Computed properties of AgInOS (P3m1)

The starting structure is that of ZnO (P6_3mc), with Zn replaced by equal parts of Ag and In and half of the O replaced by S in one ordered arrangement.

Structure relaxed by PBEsol in the program VASP. Relaxed separately: the machine-learned potential MACE-MPA-0.

Computing times, on virtual CPUs of a shared server
Method | k-points | One run
PBEsol (VASP) | 12×12×6 | 75 s on 1 CPU
r2SCAN (VASP) | 12×12×6 | 4.4 min on 1 CPU
MACE-MPA-0 | n/a | under 1 s on 1 CPU
One run is the wall time to compute the 4-atom cell from scratch, at fixed geometry with those k-points, plus any analysis of its bands, orbitals and charges, which differs between methods.

A machine-learned potential finds that this structure, once disturbed, distorts and gains at least 87 meV per atom. The density of states is a broadened average over interpolated bands, and can be 20% or more from the value at the Fermi level itself. The formation energy's elemental references include the S8 molecule. The Fermi velocity is from interpolated bands, which at times puts it 10 to 20% too low.

The crystal is trigonal (P3m1). Its primitive cell in extended XYZ format, in Å:
4
Lattice="3.7285 0 0 -1.8643 3.229 0 0 0 6.3735" pbc="T T T"
O 1.864 1.076 2.539
S 0 0 5.496
Ag 1.864 1.076 0.163
In 0 0 3.023

At 0 K, MACE-MPA-0 finds almost no stiffness against one strain.

Property | Method and value
Formation energy (eV/atom) | PBEsol gives −0.534, MACE-MPA-0 gives −0.540
Volume per atom (Å³) | PBEsol gives 19.18, MACE-MPA-0 gives 20.38
Density of states at E_F (states/eV per atom) | PBEsol gives 0.39
Mean Fermi velocity (10⁵ m/s) | PBEsol gives 2.9

It has no band gap in PBEsol, and the states at the Fermi level are mainly S p and Ag d.